Relaxed structures: MgCd2S2Se

Hydrostatic pressure was applied to MgCd2S2Se. The atoms and the lattice relaxed at each pressure.

MgCd2S2Se (Imm2), relaxed in LDA (VASP):
{"group": "Imm2", "cell": {"a": 4.114, "b": 4.118, "c": 17.289}, "sites": [["Cd", "2b", 0, 0.5, 0.3355], ["Cd", "2b", 0, 0.5, 0.6702], ["Mg", "2b", 0, 0.5, 0.9939], ["S", "2a", 0, 0, 0.4185], ["S", "2a", 0, 0, 0.7529], ["Se", "2a", 0, 0, 0.079]]}

MgCd2S2Se (Imm2), relaxed in r2SCAN+rVV10 (our DFT code):
{"group": "Imm2", "cell": {"a": 4.153, "b": 4.166, "c": 17.527}, "sites": [["Cd", "2a", 0, 0, 0.3358], ["Cd", "2a", 0, 0, 0.6698], ["Mg", "2a", 0, 0, 0.9942], ["S", "2b", 0, 0.5, 0.4192], ["S", "2b", 0, 0.5, 0.7528], ["Se", "2b", 0, 0.5, 0.0782]]}

MgCd2S2Se (Imm2), relaxed in r2SCAN-L (VASP):
{"group": "Imm2", "cell": {"a": 4.162, "b": 4.188, "c": 17.635}, "sites": [["Cd", "2b", 0, 0.5, 0.3365], ["Cd", "2b", 0, 0.5, 0.6693], ["Mg", "2b", 0, 0.5, 0.9943], ["S", "2a", 0, 0, 0.4204], ["S", "2a", 0, 0, 0.7528], ["Se", "2a", 0, 0, 0.0767]]}

MgCd2S2Se (Imm2), relaxed in PBEsol+D3(BJ) (SIESTA):
{"group": "Imm2", "cell": {"a": 4.119, "b": 4.121, "c": 17.231}, "sites": [["Cd", "2a", 0, 0, 0.3292], ["Cd", "2a", 0, 0, 0.6651], ["Mg", "2a", 0, 0, 0.0061], ["S", "2b", 0, 0.5, 0.0823], ["S", "2b", 0, 0.5, 0.747], ["Se", "2b", 0, 0.5, 0.4204]]}

MgCd2S2Se (Imm2), at 1 GPa, relaxed in HSE06 (our DFT code):
{"group": "Imm2", "cell": {"a": 4.151, "b": 4.162, "c": 17.533}, "sites": [["Cd", "2a", 0, 0, 0.3359], ["Cd", "2a", 0, 0, 0.6697], ["Mg", "2a", 0, 0, 0.9941], ["S", "2b", 0, 0.5, 0.4193], ["S", "2b", 0, 0.5, 0.7529], ["Se", "2b", 0, 0.5, 0.0781]]}

MgCd2S2Se (Imm2), at 1 GPa, relaxed in PBEsol (our DFT code):
{"group": "Imm2", "cell": {"a": 4.128, "b": 4.133, "c": 17.351}, "sites": [["Cd", "2b", 0, 0.5, 0.3355], ["Cd", "2b", 0, 0.5, 0.6703], ["Mg", "2b", 0, 0.5, 0.9939], ["S", "2a", 0, 0, 0.4184], ["S", "2a", 0, 0, 0.753], ["Se", "2a", 0, 0, 0.079]]}

MgCd2S2Se (Imm2), at 1 GPa, relaxed in r2SCAN (our DFT code):
{"group": "Imm2", "cell": {"a": 4.148, "b": 4.161, "c": 17.496}, "sites": [["Cd", "2a", 0, 0, 0.3359], ["Cd", "2a", 0, 0, 0.6697], ["Mg", "2a", 0, 0, 0.9942], ["S", "2b", 0, 0.5, 0.4193], ["S", "2b", 0, 0.5, 0.7529], ["Se", "2b", 0, 0.5, 0.078]]}

MgCd2S2Se (Imm2), at 1 GPa, relaxed in LDA (VASP):
{"group": "Imm2", "cell": {"a": 4.095, "b": 4.098, "c": 17.182}, "sites": [["Cd", "2a", 0, 0, 0.3356], ["Cd", "2a", 0, 0, 0.6701], ["Mg", "2a", 0, 0, 0.9939], ["S", "2b", 0, 0.5, 0.4187], ["S", "2b", 0, 0.5, 0.753], ["Se", "2b", 0, 0.5, 0.0788]]}

MgCd2S2Se (Imm2), at 1 GPa, relaxed in r2SCAN+rVV10 (our DFT code):
{"group": "Imm2", "cell": {"a": 4.132, "b": 4.145, "c": 17.418}, "sites": [["Cd", "2b", 0, 0.5, 0.3359], ["Cd", "2b", 0, 0.5, 0.6698], ["Mg", "2b", 0, 0.5, 0.9941], ["S", "2a", 0, 0, 0.4193], ["S", "2a", 0, 0, 0.7529], ["Se", "2a", 0, 0, 0.078]]}

MgCd2S2Se (Imm2), at 1 GPa, relaxed in r2SCAN-L (VASP):
{"group": "Imm2", "cell": {"a": 4.14, "b": 4.164, "c": 17.521}, "sites": [["Cd", "2a", 0, 0, 0.3366], ["Cd", "2a", 0, 0, 0.6693], ["Mg", "2a", 0, 0, 0.9942], ["S", "2b", 0, 0.5, 0.4206], ["S", "2b", 0, 0.5, 0.7528], ["Se", "2b", 0, 0.5, 0.0765]]}

MgCd2S2Se (Imm2), at 2 GPa, relaxed in HSE06 (our DFT code):
{"group": "Imm2", "cell": {"a": 4.13, "b": 4.141, "c": 17.428}, "sites": [["Cd", "2a", 0, 0, 0.336], ["Cd", "2a", 0, 0, 0.6696], ["Mg", "2a", 0, 0, 0.9941], ["S", "2b", 0, 0.5, 0.4194], ["S", "2b", 0, 0.5, 0.7529], ["Se", "2b", 0, 0.5, 0.078]]}

MgCd2S2Se (Imm2), at 2 GPa, relaxed in PBEsol (our DFT code):
{"group": "Imm2", "cell": {"a": 4.108, "b": 4.113, "c": 17.24}, "sites": [["Cd", "2a", 0, 0, 0.3356], ["Cd", "2a", 0, 0, 0.6702], ["Mg", "2a", 0, 0, 0.9939], ["S", "2b", 0, 0.5, 0.4185], ["S", "2b", 0, 0.5, 0.753], ["Se", "2b", 0, 0.5, 0.0789]]}

MgCd2S2Se (Imm2), at 2 GPa, relaxed in r2SCAN (our DFT code):
{"group": "Imm2", "cell": {"a": 4.128, "b": 4.14, "c": 17.39}, "sites": [["Cd", "2a", 0, 0, 0.336], ["Cd", "2a", 0, 0, 0.6697], ["Mg", "2a", 0, 0, 0.9941], ["S", "2b", 0, 0.5, 0.4195], ["S", "2b", 0, 0.5, 0.7529], ["Se", "2b", 0, 0.5, 0.0778]]}

MgCd2S2Se (Imm2), at 2 GPa, relaxed in LDA (VASP):
{"group": "Imm2", "cell": {"a": 4.077, "b": 4.081, "c": 17.078}, "sites": [["Cd", "2a", 0, 0, 0.3357], ["Cd", "2a", 0, 0, 0.6701], ["Mg", "2a", 0, 0, 0.9939], ["S", "2b", 0, 0.5, 0.4188], ["S", "2b", 0, 0.5, 0.753], ["Se", "2b", 0, 0.5, 0.0786]]}

MgCd2S2Se (Imm2), at 2 GPa, relaxed in r2SCAN+rVV10 (our DFT code):
{"group": "Imm2", "cell": {"a": 4.113, "b": 4.125, "c": 17.313}, "sites": [["Cd", "2b", 0, 0.5, 0.336], ["Cd", "2b", 0, 0.5, 0.6698], ["Mg", "2b", 0, 0.5, 0.9941], ["S", "2a", 0, 0, 0.4194], ["S", "2a", 0, 0, 0.7529], ["Se", "2a", 0, 0, 0.0779]]}

MgCd2S2Se (Imm2), at 2 GPa, relaxed in r2SCAN-L (VASP):
{"group": "Imm2", "cell": {"a": 4.12, "b": 4.143, "c": 17.413}, "sites": [["Cd", "2b", 0, 0.5, 0.3367], ["Cd", "2b", 0, 0.5, 0.6693], ["Mg", "2b", 0, 0.5, 0.9941], ["S", "2a", 0, 0, 0.4207], ["S", "2a", 0, 0, 0.7528], ["Se", "2a", 0, 0, 0.0764]]}

MgCd2S2Se (Imm2), at 3 GPa, relaxed in HSE06 (our DFT code):
{"group": "Imm2", "cell": {"a": 4.111, "b": 4.121, "c": 17.327}, "sites": [["Cd", "2a", 0, 0, 0.3361], ["Cd", "2a", 0, 0, 0.6696], ["Mg", "2a", 0, 0, 0.994], ["S", "2b", 0, 0.5, 0.4196], ["S", "2b", 0, 0.5, 0.7529], ["Se", "2b", 0, 0.5, 0.0778]]}

MgCd2S2Se (Imm2), at 3 GPa, relaxed in PBEsol (our DFT code):
{"group": "Imm2", "cell": {"a": 4.09, "b": 4.095, "c": 17.134}, "sites": [["Cd", "2b", 0, 0.5, 0.3356], ["Cd", "2b", 0, 0.5, 0.6702], ["Mg", "2b", 0, 0.5, 0.9938], ["S", "2a", 0, 0, 0.4187], ["S", "2a", 0, 0, 0.753], ["Se", "2a", 0, 0, 0.0787]]}

MgCd2S2Se (Imm2), at 3 GPa, relaxed in r2SCAN (our DFT code):
{"group": "Imm2", "cell": {"a": 4.109, "b": 4.122, "c": 17.287}, "sites": [["Cd", "2a", 0, 0, 0.3361], ["Cd", "2a", 0, 0, 0.6697], ["Mg", "2a", 0, 0, 0.9941], ["S", "2b", 0, 0.5, 0.4196], ["S", "2b", 0, 0.5, 0.7529], ["Se", "2b", 0, 0.5, 0.0777]]}

MgCd2S2Se (Imm2), at 3 GPa, relaxed in LDA (VASP):
{"group": "Imm2", "cell": {"a": 4.062, "b": 4.065, "c": 16.973}, "sites": [["Cd", "2b", 0, 0.5, 0.3358], ["Cd", "2b", 0, 0.5, 0.67], ["Mg", "2b", 0, 0.5, 0.9938], ["S", "2a", 0, 0, 0.419], ["S", "2a", 0, 0, 0.753], ["Se", "2a", 0, 0, 0.0784]]}

MgCd2S2Se (Imm2), at 3 GPa, relaxed in r2SCAN+rVV10 (our DFT code):
{"group": "Imm2", "cell": {"a": 4.095, "b": 4.108, "c": 17.21}, "sites": [["Cd", "2b", 0, 0.5, 0.3361], ["Cd", "2b", 0, 0.5, 0.6698], ["Mg", "2b", 0, 0.5, 0.9941], ["S", "2a", 0, 0, 0.4196], ["S", "2a", 0, 0, 0.7529], ["Se", "2a", 0, 0, 0.0777]]}

MgCd2S2Se (Imm2), at 3 GPa, relaxed in r2SCAN-L (VASP):
{"group": "Imm2", "cell": {"a": 4.103, "b": 4.123, "c": 17.306}, "sites": [["Cd", "2b", 0, 0.5, 0.3368], ["Cd", "2b", 0, 0.5, 0.6693], ["Mg", "2b", 0, 0.5, 0.9939], ["S", "2a", 0, 0, 0.4208], ["S", "2a", 0, 0, 0.7529], ["Se", "2a", 0, 0, 0.0762]]}

MgCd2S2Se (Imm2), at 3 GPa, relaxed in PBEsol+D3(BJ) (SIESTA):
{"group": "Imm2", "cell": {"a": 4.072, "b": 4.073, "c": 16.902}, "sites": [["Cd", "2b", 0, 0.5, 0.3293], ["Cd", "2b", 0, 0.5, 0.6647], ["Mg", "2b", 0, 0.5, 0.0063], ["S", "2a", 0, 0, 0.0817], ["S", "2a", 0, 0, 0.7469], ["Se", "2a", 0, 0, 0.4211]]}
